TaTiAl6 (C2/m)

This crystal was modelled from TaNbAl6 (C2/m; itself made from TaAl3 by substitution) by replacing Nb by Ti.

PBEsol: plane-wave DFT (VASP), gave the structure
PET-MAD-S 1.6: machine-learned potential, relaxed for itself

Computing times, on virtual CPUs of a shared Intel Xeon (Granite Rapids) server
Method | k-points | One run
PBEsol (VASP) | 10×10×5 | not given
r2SCAN+SOC (our DFT code) | 10×10×5 | 12 min on 2 CPUs
PET-MAD-S 1.6 | n/a | under 1 s on 1 CPU
One run is the wall time to compute the 8-atom cell from scratch, at fixed geometry with those k-points, plus any analysis of its bands, orbitals and charges, which differs between methods.

The density of states is a broadened average over interpolated bands, and can be 20% or more from the value at the Fermi level itself.

The crystal is monoclinic, C2/m (No. 12), with a = 9.367 Å, b = 3.817 Å, c = 7.639 Å, β = 114.1°. Its sites are Al 4i (0.499, 0, 0.246), 4i (0.250, 0, 0.375), 4i (0.749, 0, 0.125); Ti 2a (0, 0, 0); Ta 2c (0, 0, 1/2).

Method | Formation energy (eV/atom) | Volume per atom (Å³) | Bulk modulus (GPa) | Density of states at E_F (states/eV per atom)
PBEsol | −0.372 | 15.58 | n/a | 0.31
PET-MAD-S 1.6 | −0.413 | 15.61 | 111 | n/a

It has no band gap in PBEsol, and the states at the Fermi level are mainly Ti d and Ta d.

At 0 K, PET-MAD-S 1.6 finds no imaginary vibration in a supercell of 64 atoms.